Relaxed structures: NaH

In NaH, a fraction x of the Na atoms was replaced by Li. Every composition used one cell of 8 atoms with 4 of these sites, and the atoms and the lattice relaxed.

Na3LiH4 (Pm-3m), unstable to distortion according to a learned potential, relaxed in PBE (VASP):
{"group": "Pm-3m", "cell": {"a": 4.673}, "sites": [["H", "1b", 0.5, 0.5, 0.5], ["H", "3d", 0, 0, 0.5], ["Li", "1a", 0, 0, 0], ["Na", "3c", 0, 0.5, 0.5]]}

NaLiH2 (P4/mmm), relaxed in PBE (VASP):
{"group": "P4/mmm", "cell": {"a": 3.182, "c": 4.482}, "sites": [["H", "1b", 0, 0, 0.5], ["H", "1c", 0.5, 0.5, 0], ["Li", "1d", 0.5, 0.5, 0.5], ["Na", "1a", 0, 0, 0]]}

NaLi3H4 (Pm-3m), relaxed in PBE (VASP):
{"group": "Pm-3m", "cell": {"a": 4.277}, "sites": [["H", "1b", 0.5, 0.5, 0.5], ["H", "3d", 0, 0, 0.5], ["Li", "3c", 0, 0.5, 0.5], ["Na", "1a", 0, 0, 0]]}
